Relaxed structures: Ag3AuS2

One point defect at a time was put into Ag3AuS2: Ag vacancy (12-fold site); Au-on-Ag antisite (6-fold site); O interstitial. The perfect cell has 24 atoms. Its lattice was held, and the atoms relaxed.

Ag3AuS2 (C2/c), relaxed in r2SCAN:
{"group": "C2/c", "cell": {"a": 8.938, "b": 12.798, "c": 4.943, "beta": 123.57}, "sites": [["Ag", "4e", 0, 0.0635, 0.75], ["Ag", "4e", 0, 0.25, 0.25], ["Ag", "4e", 0, 0.4364, 0.75], ["Au", "4c", 0.25, 0.25, 0], ["S", "8f", 0.25, 0.1099, 0.3155]]}

Ag3AuS2 (C2/c), relaxed in PBEsol:
{"group": "C2/c", "cell": {"a": 8.77, "b": 12.669, "c": 4.708, "beta": 122.46}, "sites": [["Ag", "4e", 0, 0.0669, 0.75], ["Ag", "4e", 0, 0.2499, 0.25], ["Ag", "4e", 0, 0.433, 0.75], ["Au", "4c", 0.25, 0.25, 0], ["S", "8f", 0.25, 0.1069, 0.3294]]}

A neutral Ag vacancy (12-fold site) in Ag3AuS2 (C2/c), 24-atom cell, relaxed in r2SCAN:
23
Lattice="2.4713 -6.3991 3.7233 -2.4713 -6.3991 -3.7233 4.9426 0 -7.4466" pbc="T T T"
Ag 2.471 -6.404 -9.388
S 1.574 -8.169 -7.472
S 3.381 -4.61 -7.466
S 4.009 -11.007 -7.393
Ag 2.471 -10.353 -5.585
Ag 4.929 -8.696 -5.593
Ag 2.471 -6.391 -5.585
Ag 5.003 -4.112 -5.622
Ag 2.471 -2.432 -5.585
Au 2.491 -12.783 -3.754
S 3.368 -8.169 -3.698
Au 0.017 -6.414 -3.674
Au 4.923 -6.384 -3.693
S 1.562 -4.61 -3.704
Ag 0 -8.88 -1.862
Ag 0 -3.908 -1.862
Ag 2.485 -2.296 -1.853
Ag 2.411 -10.511 -1.824
Ag 2.472 -6.404 -1.782
S 3.405 -4.608 -0.053
S 1.53 -8.211 -0.044
Au -0.017 -6.414 -0.05
S 0.941 -1.812 0.044

A neutral Ag vacancy (12-fold site) in Ag3AuS2 (C2/c), 24-atom cell, relaxed in PBEsol:
23
Lattice="2.3539 -6.3346 3.6999 -2.3539 -6.3346 -3.6999 4.7078 0 -7.3999" pbc="T T T"
Ag 2.342 -6.344 -9.327
S 3.867 -10.877 -7.365
S 1.575 -8.134 -7.426
Au 0.035 -6.331 -7.416
S 3.144 -4.513 -7.424
Ag 4.681 -8.588 -5.56
Ag 4.738 -4.084 -5.586
Ag 2.354 -10.31 -5.55
Ag 2.354 -6.318 -5.55
Ag 2.354 -2.347 -5.55
S 3.133 -8.134 -3.673
Au 4.673 -6.331 -3.683
S 1.564 -4.513 -3.675
Au 0.033 -6.337 -3.65
Ag 2.324 -10.418 -1.814
Ag 0 -8.74 -1.85
Ag 2.365 -6.344 -1.772
Ag 0 -3.934 -1.85
Ag 2.381 -2.254 -1.84
Au -0.033 -6.337 -0.05
S 1.504 -8.149 -0.028
S 3.195 -4.543 -0.035
S 0.849 -1.815 0.028

A neutral Au-on-Ag antisite (6-fold site) in Ag3AuS2 (C2/c), 24-atom cell, relaxed in r2SCAN:
24
Lattice="2.4713 -6.3991 3.7233 -2.4713 -6.3991 -3.7233 4.9426 0 -7.4466" pbc="T T T"
Ag 2.519 -6.385 -9.187
S 1.606 -8.231 -7.438
S 4.072 -11.145 -7.343
Au 4.972 -6.317 -7.251
S 3.444 -4.514 -7.336
Ag 2.471 -10.44 -5.585
Ag 2.471 -6.414 -5.585
Ag 2.471 -2.479 -5.585
Ag 4.94 -8.872 -5.548
Ag 5.13 -3.898 -5.529
Au -0.029 -6.317 -3.919
S 1.499 -4.514 -3.833
Au 2.46 -0.094 -3.76
S 3.337 -8.231 -3.732
Au 4.954 -6.493 -3.687
Ag 2.423 -6.385 -1.983
Ag 2.284 -10.297 -1.918
Au 0 -8.446 -1.862
Ag 0 -4.128 -1.862
Ag 2.474 -2.472 -1.898
S 3.342 -4.745 -0.104
S 1.464 -8.224 0.001
S 1.008 -1.825 -0.001
Ag 2.471 -6.315 1.862

A neutral Au-on-Ag antisite (6-fold site) in Ag3AuS2 (C2/c), 24-atom cell, relaxed in PBEsol:
24
Lattice="2.3539 -6.3346 3.6999 -2.3539 -6.3346 -3.6999 4.7078 0 -7.3999" pbc="T T T"
Ag 2.387 -6.326 -9.174
S 1.572 -8.161 -7.393
S 3.944 -10.944 -7.318
Au 4.733 -6.279 -7.259
S 3.2 -4.465 -7.319
Ag 2.354 -10.373 -5.55
Ag 4.72 -8.705 -5.519
Ag 2.354 -6.339 -5.55
Ag 4.828 -3.943 -5.499
Ag 2.354 -2.38 -5.55
Au -0.025 -6.279 -3.841
S 1.508 -4.465 -3.781
S 3.136 -8.161 -3.707
Au 4.729 -6.389 -3.681
Au 2.333 -0.054 -3.718
Ag 2.234 -10.278 -1.9
Ag 2.321 -6.326 -1.926
Ag 2.342 -2.37 -1.881
Au 0 -8.427 -1.85
Ag 0 -4.102 -1.85
S 3.117 -4.61 -0.082
S 1.485 -8.181 -0.011
S 0.869 -1.846 0.011
Ag 2.354 -6.292 1.85

A neutral O interstitial in Ag3AuS2 (C2/c), 24-atom cell, relaxed in r2SCAN:
25
Lattice="2.4713 -6.3991 3.7233 -2.4713 -6.3991 -3.7233 4.9426 0 -7.4466" pbc="T T T"
Ag 2.639 -6.805 -9.35
S 3.383 -4.509 -7.565
S 1.556 -8.154 -7.37
S 3.734 -10.675 -7.318
Au -0.017 -6.416 -7.31
Ag 5.069 -3.919 -5.805
Ag 2.609 -6.374 -5.723
Ag 2.663 -2.221 -5.652
Ag 5.12 -8.449 -5.4
Ag 2.874 -10.31 -5.028
Au 0.241 -6.575 -3.918
S 1.643 -4.656 -3.896
S 3.406 -8.065 -3.606
Au 4.744 -6.091 -3.624
Ag -0.218 -4.165 -2.215
Ag 2.57 -3.058 -1.957
Ag 2.547 -10.168 -1.863
Ag 0.038 -8.711 -1.895
Ag 2.41 -6.219 -1.789
S 1.1 -1.906 -0.208
Au -0.005 -6.305 -0.084
S 1.531 -8.12 -0.001
O 0.202 -11.434 0.131
S 3.361 -4.637 0.178
Ag 2.578 -6.517 1.91

A neutral O interstitial in Ag3AuS2 (C2/c), 24-atom cell, relaxed in PBEsol:
25
Lattice="2.3539 -6.3346 3.6999 -2.3539 -6.3346 -3.6999 4.7078 0 -7.3999" pbc="T T T"
Ag 2.464 -6.63 -9.313
S 3.151 -4.487 -7.555
S 3.605 -10.464 -7.289
S 1.56 -8.099 -7.332
Au -0.05 -6.387 -7.186
Ag 4.779 -3.973 -5.76
Ag 2.521 -6.313 -5.67
Ag 2.502 -2.159 -5.573
Ag 4.857 -8.398 -5.415
Ag 2.699 -10.339 -5.019
Au 0.225 -6.526 -3.934
S 1.648 -4.598 -3.827
S 3.228 -8.022 -3.607
Au 4.572 -6.026 -3.598
Ag -0.091 -4.128 -2.12
Ag 2.48 -10.182 -1.889
Ag 0.038 -8.612 -1.929
Ag 2.46 -2.768 -1.889
Ag 2.338 -6.207 -1.782
S 0.887 -1.876 -0.166
Au 0.014 -6.287 -0.106
S 1.528 -8.124 -0.039
O 0.319 -11.211 0.095
S 3.104 -4.568 0.184
Ag 2.292 -6.417 1.919
